HgGa2PbBr4 (C2/m)

HgGa2PbBr4 was modelled from HgTl2PbBr4 (C2/m) by replacing Tl by Ga.

How was it computed?
r2SCAN: meta-GGA DFT (our DFT code), gave the structure
G0W0@r2SCAN: many-body GW (VASP), at the r2SCAN geometry

Computing times, on virtual CPUs of a shared AMD EPYC server
Method | k-points | One run
r2SCAN (our DFT code) | 9×9×4 | 2.7 min on 1 CPU
r2SCAN+SOC (our DFT code) | 9×9×4 | 57 s on 4 CPUs
HISS+SOC (our DFT code) | 9×9×4 | 4.5 min on 16 CPUs
HSE06 (our DFT code) | 9×9×4 | 62 s on 12 CPUs
HSE06 (VASP) | 5×5×3 | not given
G0W0@r2SCAN (VASP) | 4×4×2 | not given
evGW0@r2SCAN (VASP) | 2×2×1 | not given
One run is the wall time to compute the 8-atom cell from scratch, at fixed geometry with those k-points, plus any analysis of its bands, orbitals and charges, which differs between methods.

The G0W0@r2SCAN gap is rough, as its basis and k-mesh aren't fully converged. Spin-orbit coupling is left out of the properties listed below, though the crystal holds Hg and Pb. The formation energy's elemental references include the Br2 molecule.

What does the calculation predict?
Band gap (eV): r2SCAN gives 1.57, G0W0@r2SCAN gives 2.23
Formation energy (eV/atom): r2SCAN gives −0.731
Volume per atom (Å³): r2SCAN gives 31.17

In r2SCAN the gap is indirect; the valence edge is mainly Ga s, Br p and Hg s; the conduction edge is mainly Ga p. The self-consistent evGW0@r2SCAN in the program VASP gives a band gap of 2.29 eV. The machine-learned potential PET-OMat-S disagrees on the volume per atom, giving 34.13 Å³. PBEsol in our DFT code disagrees on the band gap, giving 0.89 eV. BEEF-vdW in the program VASP has no result, as it relaxes the crystal to another structure.

What is known of its stability?
At 0 K, PBEsol in our DFT code finds no imaginary vibration at the zone centre, though the hybrid HSE06 in our DFT code finds a vibration that is very soft or unstable.

Where are the atoms?
{"space_group": "C2/m (No. 12)", "abc_angstrom": [13.163, 4.352, 9.339], "angles": [90, 111.21, 90], "sites": [["Br", "4i", 0.1714, 0, 0.3261], ["Br", "4i", 0.3752, 0, 0.087], ["Hg", "2d", 0, 0.5, 0.5], ["Ga", "4i", 0.1767, 0, 0.666], ["Pb", "2a", 0, 0, 0]]}